Trigonal AgCuRu from first principles

AgCuRu was built from AgCuAl (P3m1; itself made from Ag by substitution) by replacing Al by Ru.

How was it computed?
PBEsol: plane-wave DFT (VASP), gave the structure
PET-OMat-S: machine-learned potential, relaxed for itself

Computing times, on virtual CPUs of a shared server
Method | k-points | One run
PBEsol (VASP) | 15×15×6 | 1.7 min on 1 CPU
LAK (VASP) | 15×15×6 | 5.3 min on 2 CPUs
PET-OMat-S | n/a | under 1 s on 1 CPU
One run is the wall time to compute the 3-atom cell from scratch, at fixed geometry with those k-points, plus any analysis of its bands, orbitals and charges, which differs between methods.

The plasma energy is the unscreened one, from the bands' slopes on the Fermi surface, which was sampled on a fine grid of its own, and not on the k-mesh. It is not the plasmon's energy, which is shifted by transitions between bands. Among metals that have been measured, Drude fits to optical data mostly come within 10% of such values for simple and noble metals. They are up to about 40% lower for transition metals and their compounds, and lower still for strongly correlated ones. The mean over directions is a root mean square. The product ρλ of resistivity and mean free path follows from the Fermi surface alone, which was sampled on a fine grid of its own, and not on the k-mesh. It assumes one mean free path λ for all electrons, and gives neither ρ nor λ by itself. The smaller it is, the less resistivity a thin film's or wire's surfaces add. As a guide to real films it is rough: among metals that have been measured, fits to resistivity against thickness match it for some, and are larger for most, at times tenfold. The mean over directions is a harmonic one, and can be far from the value in any one direction: here the values in the basal plane and along c differ by a factor of up to 1.8.

Where are the atoms?
The crystal is trigonal (P3m1). Its primitive cell in fractional coordinates:
a, b, c = 2.68, 2.68, 6.673 Å; α, β, γ = 90°, 90°, 120°
Ru 0.6667 0.3333 0.3173
Cu 0 0 0.0075
Ag 0.3333 0.6667 0.6751

What is known of its stability?
At 0 K, PET-OMat-S finds no imaginary vibration in a supercell of 48 atoms. In PBEsol it is unstable against its elements.

What does the calculation predict?
Method | Formation energy (eV/atom) | Volume per atom (Å³) | Drude plasma energy (mean over directions), in eV | Resistivity times mean free path, ρλ (mean over directions), in 10⁻¹⁶ Ω m²
PBEsol | 0.339 | 13.84 | 6.28 | 6.75
PET-OMat-S | 0.330 | 14.46 | n/a | n/a

It has no band gap in PBEsol, and the states at the Fermi level are mainly Ru d.